Relaxed structures: WMo3S4Se4

One point defect at a time was put into WMo3S4Se4: S vacancy (site 1 of 4); S vacancy (site 3 of 4); Mo vacancy (next to 6 Se). The perfect cell has 36 atoms. Its lattice was held, and the atoms relaxed.

WMo3S4Se4 (P3m1), relaxed in PBE+D3(BJ) (VASP):
{"group": "P3m1", "cell": {"a": 3.212, "c": 24.852}, "sites": [["Mo", "1a", 0, 0, 0.8658], ["Mo", "1b", "1/3", "2/3", 0.1247], ["Mo", "1b", "1/3", "2/3", 0.6253], ["S", "1a", 0, 0, 0.5632], ["S", "1a", 0, 0, 0.6874], ["S", "1b", "1/3", "2/3", 0.4462], ["S", "1b", "1/3", "2/3", 0.8043], ["Se", "1a", 0, 0, 0.0563], ["Se", "1a", 0, 0, 0.1931], ["Se", "1b", "1/3", "2/3", 0.3148], ["Se", "1b", "1/3", "2/3", 0.9347], ["W", "1a", 0, 0, 0.3841]]}

A neutral S vacancy (site 1 of 4) in WMo3S4Se4 (P3m1), 36-atom cell, relaxed in PBE+D3(BJ) (VASP):
{"group": "P31m", "cell": {"a": 5.564, "c": 24.852}, "sites": [["Mo", "1a", 0, 0, 0.1247], ["Mo", "1a", 0, 0, 0.6249], ["Mo", "2b", "1/3", "2/3", 0.1247], ["Mo", "2b", "1/3", "2/3", 0.6248], ["Mo", "3c", 0, 0.3333, 0.8656], ["S", "1a", 0, 0, 0.804], ["S", "2b", "1/3", "2/3", 0.4465], ["S", "2b", "1/3", "2/3", 0.804], ["S", "3c", 0, 0.3329, 0.5627], ["S", "3c", 0, 0.3334, 0.687], ["Se", "1a", 0, 0, 0.3156], ["Se", "1a", 0, 0, 0.9344], ["Se", "2b", "1/3", "2/3", 0.3164], ["Se", "2b", "1/3", "2/3", 0.9344], ["Se", "3c", 0, 0.3332, 0.1931], ["Se", "3c", 0, 0.3334, 0.0563], ["W", "3c", 0, 0.3267, 0.385]]}

A neutral S vacancy (site 3 of 4) in WMo3S4Se4 (P3m1), 36-atom cell, relaxed in PBE+D3(BJ) (VASP):
{"group": "P31m", "cell": {"a": 5.564, "c": 24.852}, "sites": [["Mo", "1a", 0, 0, 0.1249], ["Mo", "1a", 0, 0, 0.6258], ["Mo", "2b", "1/3", "2/3", 0.1248], ["Mo", "2b", "1/3", "2/3", 0.6258], ["Mo", "3c", 0, 0.3375, 0.8652], ["S", "1a", 0, 0, 0.4465], ["S", "2b", "1/3", "2/3", 0.4465], ["S", "2b", "1/3", "2/3", 0.8036], ["S", "3c", 0, 0.3331, 0.6879], ["S", "3c", 0, 0.3333, 0.5636], ["Se", "1a", 0, 0, 0.3151], ["Se", "1a", 0, 0, 0.9311], ["Se", "2b", "1/3", "2/3", 0.3151], ["Se", "2b", "1/3", "2/3", 0.9344], ["Se", "3c", 0, 0.3329, 0.0564], ["Se", "3c", 0, 0.3335, 0.1932], ["W", "3c", 0, 0.3333, 0.3844]]}

A neutral Mo vacancy (next to 6 Se) in WMo3S4Se4 (P3m1), 36-atom cell, spin-polarized, relaxed in PBE+D3(BJ) (VASP):
{"group": "P31m", "cell": {"a": 5.564, "c": 24.852}, "sites": [["Mo", "1a", 0, 0, 0.6254], ["Mo", "2b", "1/3", "2/3", 0.1243], ["Mo", "2b", "1/3", "2/3", 0.6254], ["Mo", "3c", 0, 0.3339, 0.8653], ["S", "1a", 0, 0, 0.4466], ["S", "1a", 0, 0, 0.8039], ["S", "2b", "1/3", "2/3", 0.4468], ["S", "2b", "1/3", "2/3", 0.8038], ["S", "3c", 0, 0.3333, 0.5633], ["S", "3c", 0, 0.3333, 0.6876], ["Se", "1a", 0, 0, 0.3157], ["Se", "1a", 0, 0, 0.9339], ["Se", "2b", "1/3", "2/3", 0.3152], ["Se", "2b", "1/3", "2/3", 0.9345], ["Se", "3c", 0, 0.314, 0.0575], ["Se", "3c", 0, 0.3141, 0.1913], ["W", "3c", 0, 0.3339, 0.3848]]}
